Relaxed structures: WGe2

In WGe2, every W atom was replaced by V or Nb. Each began in the structure of WGe2, and the atoms and the lattice relaxed within its symmetry.

NbGe2 (I4/mmm), relaxed in BEEF-vdW (VASP):
{"group": "I4/mmm", "cell": {"a": 3.405, "c": 8.59}, "sites": [["Ge", "4e", 0, 0, 0.3366], ["Nb", "2a", 0, 0, 0]]}

NbGe2 (I4/mmm), held on the lattice of WGe2, relaxed in r2SCAN (VASP):
{"group": "I4/mmm", "cell": {"a": 3.324, "c": 8.181}, "sites": [["Ge", "4e", 0, 0, 0.335], ["Nb", "2a", 0, 0, 0]]}

NbGe2 (I4/mmm), held on the lattice of WGe2, relaxed in PBEsol (VASP):
{"group": "I4/mmm", "cell": {"a": 3.306, "c": 8.195}, "sites": [["Ge", "4e", 0, 0, 0.335], ["Nb", "2a", 0, 0, 0]]}

NbGe2 (I4/mmm), held on the lattice of WGe2, relaxed in LDA (GPAW):
{"group": "I4/mmm", "cell": {"a": 3.282, "c": 8.139}, "sites": [["Ge", "4e", 0, 0, 0.3351], ["Nb", "2a", 0, 0, 0]]}
